Monoclinic BaIn4As2 from first principles

BaIn4As2 was derived from BaIn4Bi2 (C2/m) by replacing Bi by As.

VASP relaxed the cell in r2SCAN, with PBE PAW potentials (As, In_d, Ba_sv_GW), a 520 eV cutoff, Gaussian smearing of 0.1 eV. A copy was also relaxed with PBEsol (VASP) and the machine-learned potential PET-OMAD-S.

Computing times, on virtual CPUs of a shared AMD EPYC server
Method | k-points | One run
r2SCAN (VASP) | 10×10×5 | 4.4 min on 16 CPUs
PBEsol (VASP) | 10×10×5 | 3.8 min on 8 CPUs
HSE06 (VASP) | 8×8×4 | 94 min on 16 CPUs
PET-OMAD-S | n/a | under 1 s on 1 CPU
One run is the wall time to compute the 7-atom cell from scratch, at fixed geometry with those k-points, plus any analysis of its bands, orbitals and charges, which differs between methods. HSE06 (VASP) takes its exact exchange from every second k-point along each axis.

An atom moved by 0.9 Å as the cell relaxed, so its bonds may not be those that it was built with. The cell's proportions changed by 28% as it relaxed. A machine-learned potential finds that this structure, once disturbed, distorts and gains at least 38 meV per atom. The density of states is a broadened average over interpolated bands, and can be 20% or more from the value at the Fermi level itself.

The crystal is monoclinic (C2/m). Its primitive cell in extended XYZ format, in Å:
7
Lattice="5.8887 -2.018 -0.6392 5.8887 2.018 -0.6392 -2.9122 0 8.7435" pbc="T T T"
In -0.055 0 3.604
In 8.92 0 3.861
In 3.547 0 1.62
In 5.318 0 5.845
Ba 0 0 0
As 1.425 0 5.914
As 7.44 0 1.551

At 0 K, PET-OMAD-S finds no imaginary vibration in a supercell of 28 atoms.

Method | Formation energy (eV/atom) | Volume per atom (Å³) | Bulk modulus (GPa) | Density of states at E_F (states/eV per atom)
r2SCAN | −0.385 | 28.61 | n/a | 0.38
PBEsol | −0.294 | 27.41 | n/a | 0.41
PET-OMAD-S | −0.291 | 27.34 | 40 | n/a

It has no band gap in r2SCAN, and the states at the Fermi level are mainly In p and As p. It has none in HSE06 either.